Magnetic moments of Ag4V2O7 (P-3m1)

The starting structure is that of Tl4V2O7 (P-3m1), with Tl replaced by Ag.

Method
VASP relaxed the atoms and the lattice in PBE+U, with PBE PAW potentials (O, V_pv, Ag), a 520 eV cutoff, Gaussian smearing of 0.05 eV, U = 3.25 eV on V d and 5×5×3 k-points along the computed cell's own vectors. r2SCAN was run once at that geometry, with no U, from the same starting spins. The spins are collinear and spin–orbit coupling is left out, so no moment has an orbital part. An atom's moment is the part within a sphere round it, so the atoms' moments needn't add up to the cell's.

Computing times, on virtual CPUs of a shared Intel Xeon server
Method | k-points | Work | Runs | Total CPU time
PBE+U (VASP) | 5×5×3 | 1 cell of 13 atoms, relaxed | 8 | 5.6 h
r2SCAN (VASP) | 5×5×3 | 1 cell of 13 atoms, fixed geometry | 1 | 18 min
A total includes any relaxation, mostly from another method's geometry, and further runs for band edges, spin states, other properties or references, whose cells and meshes can differ.

A machine-learned potential finds that the relaxed structure, once disturbed, distorts and gains about 170 meV per atom or more. The PBE+U formation energy is against the pure elements, each relaxed by the same method but with no U on V. It includes the fitted corrections of Wang et al. (2021) that the Materials Project uses: −0.687 eV for each O and −1.700 eV for each V. In a test on known compounds, such values lay typically 0.05 eV per atom from measured enthalpies, and over 0.18 in one case of ten. It doesn't show whether the crystal is stable against other compounds.

Results
Property | Method and value
Net spin moment of the 13-atom cell | PBE+U gives 0.00 μB, r2SCAN gives 0.00 μB
Formation energy | PBE+U gives −1.248 eV/atom
Volume | PBE+U gives 17.53 Å³ per atom

In PBE+U the state given has no atom with a moment of 0.1 μB or more, and a gap at the computed k-points. Its spins started with sizes of 3 μB on V. The crystal was first relaxed from a start with parallel spins, and two other patterns of signs were then tried at that geometry. Both ended with much the same moments as the first. An order that wasn't tried may lie lower. The relaxation kept the symmetry of the atoms and their starting spins. Any distortions of under 0.02 Å were then averaged out.

Structure
The crystal is trigonal, P-3m1 (No. 164), with a = 5.851 Å, c = 7.687 Å. These and the sites are of the conventional cell, and the computed one has 13 atoms.

Element | Site | Position | Spin moment in PBE+U (μB) | Spin moment in r2SCAN (μB)
O | 6i | 0.3216, 0.1608, 0.1897 | 0.00 | 0.00
O | 1b | 0, 0, 1/2 | 0.00 | 0.00
V | 2c | 0, 0, 0.2628 | 0.00 | 0.00
Ag | 2d | 1/3, 2/3, 0.0274 | 0.00 | 0.00
Ag | 2d | 2/3, 1/3, 0.3829 | 0.00 | 0.00